Crystal record: BAlIn2N3P (Amm2)

This crystal was derived from GaAl3N3P (Amm2; itself made from AlN by substitution) by replacing Ga by B, then replacing 66.7% of the Al by In in an ordered pattern.

Our DFT code relaxed the cell in r2SCAN, with our DFT code's soft PAW datasets, plane waves to 500 eV, Gaussian smearing of 0.02 eV. That geometry also served for the hybrid HSE06 (our DFT code). A copy was also relaxed with PBEsol (our DFT code).

Computing times, on virtual CPUs of a shared AMD EPYC server
Method | k-points | One run
r2SCAN (our DFT code) | 9×5×5 | 52 s on 1 CPU
r2SCAN (VASP) | 9×5×5 | not given
PBEsol (our DFT code) | 9×5×5 | 23 s on 1 CPU
MGGAC (VASP) | 9×5×5 | not given
r2SCAN+rVV10 (VASP) | 9×5×5 | not given
HSE06 (our DFT code) | 5×3×3 | 39 s on 1 CPU
HSE12s (VASP) | 5×3×3 | not given
One run is the wall time to compute the 8-atom cell from scratch, at fixed geometry with those k-points, plus any analysis of its bands, orbitals and charges, which differs between methods.

The formation energy's elemental references include orthorhombic P. The hardness isn't simulated, but is estimated as 0.151 times the shear modulus, by Teter's empirical rule. In tests on known covalent crystals, that was typically within 20% of the measured hardness, and at times 50% off. It leaves out the hardening of real samples by alloying, dopants and other defects.

The crystal is orthorhombic (Amm2). Its primitive cell in extended XYZ format, in Å:
8
Lattice="3.342 0 0 0 3.2474 4.9182 0 -3.2474 4.9182" pbc="T T T"
N 0 -1.417 5.893
N 0 1.417 5.893
N 1.671 0 8.868
Al 0 0 9.789
In 1.671 -1.501 7.261
In 1.671 1.501 7.261
P 1.671 0 4.002
B 0 0 5.132

Property | r2SCAN | HSE06 | PBEsol
Band gap (eV) | 0.54 | 1.08 | 0.17
Formation energy (eV/atom) | −0.356 | n/a | −0.296
Volume per atom (Å³) | 13.34 | n/a | 13.24
Bulk modulus (GPa) | n/a | n/a | 146
Vickers hardness estimate (GPa) | n/a | n/a | 11.2

In r2SCAN the gap is nearly direct; the valence edge is mainly P p and N p.

At 0 K, PBEsol finds no imaginary vibration at the zone centre. Its r2SCAN energy of mixing from BAl3N3P and BIn3N3P in the Amm2 structure is +64 meV/atom.